Crystal record: Mo4Al3Pt (Cmm2)

Mo4Al3Pt was modelled from Mo4Ir3Pt (Cmm2; itself made from MoIr by substitution) by replacing Ir by Al.

Structure relaxed by r2SCAN in a DFT program. Relaxed separately: PBEsol and the machine-learned potential PET-OMat-S.

Computing times, on virtual CPUs of a shared Intel Xeon server
Method | k-points | One run
r2SCAN | 8×8×8 | 2.8 min on 1 CPU
PBEsol | 8×8×8 | 1.9 min on 1 CPU
r2SCAN+SOC | 8×8×8 | 2.2 min on 4 CPUs
PET-OMat-S | n/a | under 1 s on 1 CPU
One run is the wall time to compute the 8-atom cell from scratch, at fixed geometry with those k-points, plus any analysis of its bands, orbitals and charges, which differs between methods.

A machine-learned potential finds that this structure, once disturbed, distorts and gains at least 42 meV per atom. The density of states is a broadened average over interpolated bands, and can be 20% or more from the value at the Fermi level itself.

Formation energy (eV/atom): r2SCAN gives −0.249, PBEsol gives −0.218, PET-OMat-S gives −0.231
Volume per atom (Å³): r2SCAN gives 15.19, PBEsol gives 14.96, PET-OMat-S gives 15.35
Density of states at E_F (states/eV per atom): r2SCAN gives 0.60, PBEsol gives 0.68
Highest phonon at Γ (cm⁻¹): PBEsol gives 384, PET-OMat-S gives 381

It has no band gap in r2SCAN, and the states at the Fermi level are mainly Mo d.

At 0 K, PBEsol finds it unstable, with imaginary vibration at the zone centre (down to 69i cm⁻¹).

data_Mo4Al3Pt
_symmetry_space_group_name_H-M 'Cmm2'
_symmetry_Int_Tables_number 35
_cell_length_a 5.394
_cell_length_b 9.074
_cell_length_c 4.967
_cell_angle_alpha 90
_cell_angle_beta 90
_cell_angle_gamma 90
loop_
_atom_site_label
_atom_site_fract_x
_atom_site_fract_y
_atom_site_fract_z
Mo1 0.2621 0 0.8567
Mo2 0.25 0.25 0.1389
Al1 0 0.2455 0.6439
Al2 0 0.5 0.3532
Pt1 0 0 0.3678